TiNiGe2 (Pmn21)

The starting structure is that of NiSi (Pnma), with half of the Ni replaced by Ti and Si replaced by Ge in one ordered arrangement.

How was it computed?
The geometry is from PBEsol (Quantum ESPRESSO, 45 Ry cutoff) under symmetry constraints. Values from the machine-learned potential PET-OMat-S follow a separate relaxation.

Computing times, on virtual CPUs of a shared server
Method | k-points | One run
PBEsol (Quantum ESPRESSO) | 9×6×7 | 1.7 min on 8 CPUs
PET-OMat-S | n/a | under 1 s on 1 CPU
One run is the wall time to compute the 8-atom cell from scratch, at fixed geometry with those k-points, plus any analysis of its bands, orbitals and charges, which differs between methods.

The density of states is a broadened average over interpolated bands, and can be 20% or more from the value at the Fermi level itself. The properties listed below are for a state with no moment on Ni.

Where are the atoms?
The crystal is orthorhombic (Pmn21). Its primitive cell in fractional coordinates:
a, b, c = 3.872, 5.763, 5.123 Å; α, β, γ = 90°, 90°, 90°
Ti 0 0.3724 0.6529
Ti 0.5 0.6276 0.1529
Ni 0.5 0.135 0.3378
Ni 0 0.865 0.8378
Ge 0 0.8883 0.3506
Ge 0.5 0.6706 0.6587
Ge 0 0.3294 0.1587
Ge 0.5 0.1117 0.8506

What does the calculation predict?
Formation energy (eV/atom): PBEsol gives −0.393, PET-OMat-S gives −0.323
Volume per atom (Å³): PBEsol gives 14.29, PET-OMat-S gives 14.95
Bulk modulus (GPa): PET-OMat-S gives 111
Density of states at E_F (states/eV per atom): PBEsol gives 0.41

It has no band gap in PBEsol, and the states at the Fermi level are mainly Ti d and Ni d.

What is known of its stability?
At 0 K, PET-OMat-S finds no imaginary vibration in a supercell of 64 atoms.